Computed properties of Li2LaYS4 (I-4m2)

This crystal was derived from LiLuS2 (I41/amd) by replacing 50% of the Lu by Y in an ordered pattern, then replacing Lu by La.

Method
Structure relaxed by r2SCAN in the program VASP. Also run on that structure: the hybrid HSE06 (VASP). Relaxed separately: PBEsol (GPAW) and the machine-learned potential MACE-MPA-0.

Computing times, on virtual CPUs of a shared Intel Xeon server
Method | k-points | One run
r2SCAN (VASP) | 6×6×6 | not given
PBEsol (GPAW) | 6×6×6 | 11 min on 2 CPUs
r2SCAN-L (VASP) | 6×6×6 | not given
SCAN (GPAW) | 6×6×6 | 19 min on 4 CPUs
HSE06 (VASP) | 4×4×4 | not given
MACE-MPA-0 | n/a | under 1 s on 1 CPU
One run is the wall time to compute the 8-atom cell from scratch, at fixed geometry with those k-points, plus any analysis of its bands, orbitals and charges, which differs between methods.

The formation energy's elemental references include the S8 molecule. Optical values are for the mean permittivity over polarisations, from direct transitions, broadened by 0.1 eV or more, and lack excitons, local fields and phonons. They have a k-mesh of their own (10×10×10), which can leave them a few per cent off. For HSE06 they come from the transitions of r2SCAN, all moved by the difference between the direct gaps, which can jump by a few tenths of an eV where that gap changes its k-point or its bands. The onset of absorption is not the band gap. In tests on known crystals, it was typically 23% too low in PBEsol and 8% too low in r2SCAN, but 9% too high with the hybrid HSE06. In tests on transparent crystals, the index at 589 nm was typically 11% too high in PBEsol and 6% too high in r2SCAN, and 3 or 4% off with the hybrid HSE06.

Structure
Tetragonal, I-4m2 (No. 119), with a = 5.575 Å, c = 11.469 Å
Li 2d (1/2, 0, 1/4), 2b (0, 0, 1/2)
S 4e (0, 0, 0.2364), 4f (1/2, 0, 0.0019)
Y 2a (0, 0, 0)
La 2c (0, 1/2, 1/4)

Li has 6 S at 2.79 to 3.02 Å; La has 6 S at 2.79 to 2.89 Å; Y has 6 S at 2.71 to 2.79 Å.

Properties
Property | r2SCAN | HSE06 | PBEsol | MACE-MPA-0
Band gap (eV) | 2.57 | 3.06 | n/a | n/a
Formation energy (eV/atom) | −2.108 | n/a | −1.870 | −1.823
Volume per atom (Å³) | 22.28 | n/a | 21.56 | 22.21
Onset of strong absorption (10 per μm), in eV | 3.30 | 3.76 | n/a | n/a
Reflectance at 589 nm (%) | 19.1 | 17.4 | n/a | n/a
Refractive index at 589 nm | 2.55 | 2.43 | n/a | n/a

In r2SCAN the gap is indirect; the valence edge is mainly S p; the conduction edge is mainly Y d and La d.

Stability
At 0 K, PBEsol finds no imaginary vibration at the zone centre, though MACE-MPA-0 finds it unstable, with imaginary vibration in a supercell of 64 atoms (down to 33i cm⁻¹).